Relaxed structures: GaAlN2

The Al and Ga atoms of GaAlN2 were arranged in different patterns on the sites that they share. All patterns used one cell of 16 atoms with 8 of these sites, and the atoms and the lattice relaxed.

GaAlN2 (P3m1), P3m1 order with 25% unlike pairs, relaxed in r2SCAN (VASP):
{"group": "P3m1", "cell": {"a": 3.146, "c": 20.364}, "sites": [["Al", "1a", 0, 0, 0.2523], ["Al", "1a", 0, 0, 0.5026], ["Al", "1a", 0, 0, 0.7458], ["Al", "1b", "1/3", "2/3", 0.6243], ["Ga", "1a", 0, 0, 0.9994], ["Ga", "1b", "1/3", "2/3", 0.1277], ["Ga", "1b", "1/3", "2/3", 0.3779], ["Ga", "1b", "1/3", "2/3", 0.8712], ["N", "1a", 0, 0, 0.0956], ["N", "1a", 0, 0, 0.3453], ["N", "1a", 0, 0, 0.5956], ["N", "1a", 0, 0, 0.8387], ["N", "1b", "1/3", "2/3", 0.2243], ["N", "1b", "1/3", "2/3", 0.4745], ["N", "1b", "1/3", "2/3", 0.7172], ["N", "1b", "1/3", "2/3", 0.9675]]}

GaAlN2 (P3m1), P3m1 order with 25% unlike pairs, relaxed in PBEsol (VASP):
{"group": "P3m1", "cell": {"a": 3.147, "c": 20.362}, "sites": [["Al", "1a", 0, 0, 0.2521], ["Al", "1a", 0, 0, 0.5023], ["Al", "1a", 0, 0, 0.7462], ["Al", "1b", "1/3", "2/3", 0.6243], ["Ga", "1a", 0, 0, 0.9994], ["Ga", "1b", "1/3", "2/3", 0.1275], ["Ga", "1b", "1/3", "2/3", 0.3777], ["Ga", "1b", "1/3", "2/3", 0.8716], ["N", "1a", 0, 0, 0.0956], ["N", "1a", 0, 0, 0.3453], ["N", "1a", 0, 0, 0.5955], ["N", "1a", 0, 0, 0.8394], ["N", "1b", "1/3", "2/3", 0.2238], ["N", "1b", "1/3", "2/3", 0.474], ["N", "1b", "1/3", "2/3", 0.7175], ["N", "1b", "1/3", "2/3", 0.9677]]}

GaAlN2 (P3m1), P3m1 order with 50% unlike pairs, relaxed in r2SCAN (VASP):
{"group": "P3m1", "cell": {"a": 3.145, "c": 5.098}, "sites": [["Al", "1a", 0, 0, 0.0136], ["Ga", "1b", "1/3", "2/3", 0.5157], ["N", "1a", 0, 0, 0.3847], ["N", "1b", "1/3", "2/3", 0.9012]]}

GaAlN2 (P3m1), P3m1 order with 38% unlike pairs, relaxed in r2SCAN (VASP):
{"group": "P3m1", "cell": {"a": 3.146, "c": 20.376}, "sites": [["Al", "1a", 0, 0, 0.255], ["Al", "1a", 0, 0, 0.5052], ["Al", "1b", "1/3", "2/3", 0.6267], ["Al", "1b", "1/3", "2/3", 0.8768], ["Ga", "1a", 0, 0, 0.0022], ["Ga", "1a", 0, 0, 0.7523], ["Ga", "1b", "1/3", "2/3", 0.1304], ["Ga", "1b", "1/3", "2/3", 0.3805], ["N", "1a", 0, 0, 0.0983], ["N", "1a", 0, 0, 0.3478], ["N", "1a", 0, 0, 0.5981], ["N", "1a", 0, 0, 0.8487], ["N", "1b", "1/3", "2/3", 0.2269], ["N", "1b", "1/3", "2/3", 0.477], ["N", "1b", "1/3", "2/3", 0.7196], ["N", "1b", "1/3", "2/3", 0.9697]]}

GaAlN2 (P3m1), P3m1 order with 12% unlike pairs, relaxed in r2SCAN (VASP):
{"group": "P3m1", "cell": {"a": 3.147, "c": 20.355}, "sites": [["Al", "1a", 0, 0, 0.2585], ["Al", "1a", 0, 0, 0.5018], ["Al", "1b", "1/3", "2/3", 0.3802], ["Al", "1b", "1/3", "2/3", 0.6233], ["Ga", "1a", 0, 0, 0.0053], ["Ga", "1a", 0, 0, 0.7488], ["Ga", "1b", "1/3", "2/3", 0.1337], ["Ga", "1b", "1/3", "2/3", 0.877], ["N", "1a", 0, 0, 0.1017], ["N", "1a", 0, 0, 0.3515], ["N", "1a", 0, 0, 0.5948], ["N", "1a", 0, 0, 0.8451], ["N", "1b", "1/3", "2/3", 0.2304], ["N", "1b", "1/3", "2/3", 0.4732], ["N", "1b", "1/3", "2/3", 0.7163], ["N", "1b", "1/3", "2/3", 0.9734]]}
